Relaxed structures: HfAl2

Films of HfAl2 with (10-10) faces were cut to different thicknesses. Each has the bulk's composition, and bare surfaces. The in-plane lattice was held at the bulk's, and all atoms relaxed.

HfAl2 (P63/mmc), relaxed in PBEsol (VASP):
{"group": "P6_3/mmc", "cell": {"a": 5.209, "c": 8.641}, "sites": [["Al", "2a", 0, 0, 0], ["Al", "6h", 0.1707, 0.3414, 0.75], ["Hf", "4f", "1/3", "2/3", 0.0646]]}

The (10-10) surface of HfAl2 (P63/mmc), 4.5 Å film, relaxed in PBEsol (VASP):
12
Lattice="5.2089 0 0 0 8.641 0 0 0 16.0844" pbc="T T F"
Al 2.604 2.16 6.373
Hf 0 0.655 6.778
Hf 0 3.666 6.778
Al 1.25 6.481 7.15
Al 3.959 6.481 7.15
Al 2.604 0 8.042
Al 2.604 4.321 8.042
Al 1.25 2.16 8.934
Al 3.959 2.16 8.934
Hf 0 4.975 9.306
Hf 0 7.986 9.306
Al 2.604 6.481 9.711

The (10-10) surface of HfAl2 (P63/mmc), 9.0 Å film, relaxed in PBEsol (VASP):
24
Lattice="5.2089 0 0 0 8.641 0 0 0 20.6009" pbc="T T F"
Al 2.604 2.16 6.3
Hf 0 0.656 6.729
Hf 0 3.664 6.729
Al 1.228 6.481 7.187
Al 3.981 6.481 7.187
Al 2.604 0.006 8.01
Al 2.604 4.314 8.01
Al 1.274 2.16 8.837
Al 3.935 2.16 8.837
Hf 0 4.88 9.503
Al 2.604 6.481 9.531
Hf 0 8.082 9.503
Hf 2.604 0.559 11.098
Al 0 2.16 11.07
Hf 2.604 3.761 11.098
Al 1.33 6.481 11.764
Al 3.879 6.481 11.764
Al 0 4.327 12.591
Al 0 8.635 12.591
Al 1.376 2.16 13.414
Al 3.833 2.16 13.414
Hf 2.604 4.977 13.872
Hf 2.604 7.985 13.872
Al 0 6.481 14.301

The (10-10) surface of HfAl2 (P63/mmc), 13.5 Å film, relaxed in PBEsol (VASP):
36
Lattice="5.2089 0 0 0 8.641 0 0 0 25.1173" pbc="T T F"
Al 2.604 2.16 6.294
Hf 0 0.664 6.729
Hf 0 3.657 6.729
Al 1.229 6.481 7.186
Al 3.98 6.481 7.186
Al 2.604 0.002 8.014
Al 2.604 4.319 8.014
Al 1.28 2.16 8.825
Al 3.928 2.16 8.825
Hf 0 4.872 9.514
Al 2.604 6.481 9.534
Hf 0 8.089 9.514
Al 0 2.16 11.031
Hf 2.604 0.564 11.073
Hf 2.604 3.756 11.073
Al 1.336 6.481 11.761
Al 3.873 6.481 11.761
Al 0 0 12.559
Al 0 4.321 12.559
Al 1.336 2.16 13.356
Al 3.873 2.16 13.356
Hf 2.604 4.885 14.044
Hf 2.604 8.077 14.044
Al 0 6.481 14.086
Hf 0 0.552 15.603
Al 2.604 2.16 15.583
Hf 0 3.769 15.603
Al 1.28 6.481 16.292
Al 3.928 6.481 16.292
Al 2.604 4.322 17.103
Al 2.604 8.639 17.103
Al 1.229 2.16 17.932
Al 3.98 2.16 17.932
Hf 0 4.984 18.388
Hf 0 7.977 18.388
Al 2.604 6.481 18.824
